Relaxed structures: Ta2NbC2Si

In Ta2NbC2Si, one Nb atom in 5 was replaced by Ti, Mo or Hf. All runs used one cell of 30 atoms, in which the atoms and the lattice relaxed.

Ta2NbC2Si (I4mm), relaxed in r2SCAN (VASP):
{"group": "I4mm", "cell": {"a": 3.094, "c": 17.726}, "sites": [["C", "2a", 0, 0, 0.1801], ["C", "2a", 0, 0, 0.8094], ["Nb", "2a", 0, 0, 0.6833], ["Si", "2a", 0, 0, 0.4611], ["Ta", "2a", 0, 0, 0.0589], ["Ta", "2a", 0, 0, 0.3072]]}

Ti substituting for Nb in Ta2NbC2Si (I4mm), 1 in 5, relaxed in PBE (Quantum ESPRESSO):
{"group": "I4", "cell": {"a": 6.888, "c": 17.782}, "sites": [["C", "2a", 0, 0, 0.4205], ["C", "2a", 0, 0, 0.7921], ["C", "8c", 0.0992, 0.2957, 0.9194], ["C", "8c", 0.1, 0.3, 0.2905], ["Nb", "8c", 0.1008, 0.3013, 0.4163], ["Si", "2a", 0, 0, 0.1414], ["Si", "8c", 0.0976, 0.3046, 0.6393], ["Ta", "2a", 0, 0, 0.2942], ["Ta", "2a", 0, 0, 0.5414], ["Ta", "8c", 0.0999, 0.2997, 0.7936], ["Ta", "8c", 0.101, 0.2952, 0.0401], ["Ti", "2a", 0, 0, 0.9134]]}

Mo substituting for Nb in Ta2NbC2Si (I4mm), 1 in 5, relaxed in PBE (Quantum ESPRESSO):
{"group": "I4", "cell": {"a": 6.901, "c": 17.708}, "sites": [["C", "2a", 0, 0, 0.4211], ["C", "2a", 0, 0, 0.7884], ["C", "8c", 0.1, 0.3003, 0.2914], ["C", "8c", 0.1004, 0.297, 0.9198], ["Mo", "2a", 0, 0, 0.9147], ["Nb", "8c", 0.0992, 0.3016, 0.4164], ["Si", "2a", 0, 0, 0.141], ["Si", "8c", 0.0995, 0.3058, 0.6384], ["Ta", "2a", 0, 0, 0.2943], ["Ta", "2a", 0, 0, 0.5419], ["Ta", "8c", 0.0998, 0.2991, 0.7933], ["Ta", "8c", 0.1014, 0.2946, 0.0404]]}

Hf substituting for Nb in Ta2NbC2Si (I4mm), 1 in 5, relaxed in PBE (Quantum ESPRESSO):
{"group": "I4", "cell": {"a": 6.931, "c": 17.774}, "sites": [["C", "2a", 0, 0, 0.4181], ["C", "2a", 0, 0, 0.7908], ["C", "8c", 0.0998, 0.3039, 0.9199], ["C", "8c", 0.1, 0.2998, 0.2901], ["Hf", "2a", 0, 0, 0.9186], ["Nb", "8c", 0.1017, 0.2987, 0.416], ["Si", "2a", 0, 0, 0.1366], ["Si", "8c", 0.1007, 0.2924, 0.6399], ["Ta", "2a", 0, 0, 0.2927], ["Ta", "2a", 0, 0, 0.5397], ["Ta", "8c", 0.0982, 0.307, 0.0415], ["Ta", "8c", 0.0998, 0.2998, 0.7935]]}

Hf substituting for Nb in Ta2NbC2Si (I4mm), 1 in 5, relaxed in r2SCAN (VASP):
{"group": "I4", "cell": {"a": 6.928, "c": 17.759}, "sites": [["C", "2a", 0, 0, 0.418], ["C", "2a", 0, 0, 0.7918], ["C", "8c", 0.0995, 0.3024, 0.9197], ["C", "8c", 0.1, 0.2999, 0.29], ["Hf", "2a", 0, 0, 0.9186], ["Nb", "8c", 0.1018, 0.299, 0.4167], ["Si", "2a", 0, 0, 0.1366], ["Si", "8c", 0.1003, 0.2922, 0.6397], ["Ta", "2a", 0, 0, 0.2923], ["Ta", "2a", 0, 0, 0.5399], ["Ta", "8c", 0.0978, 0.3063, 0.0415], ["Ta", "8c", 0.0998, 0.2998, 0.793]]}
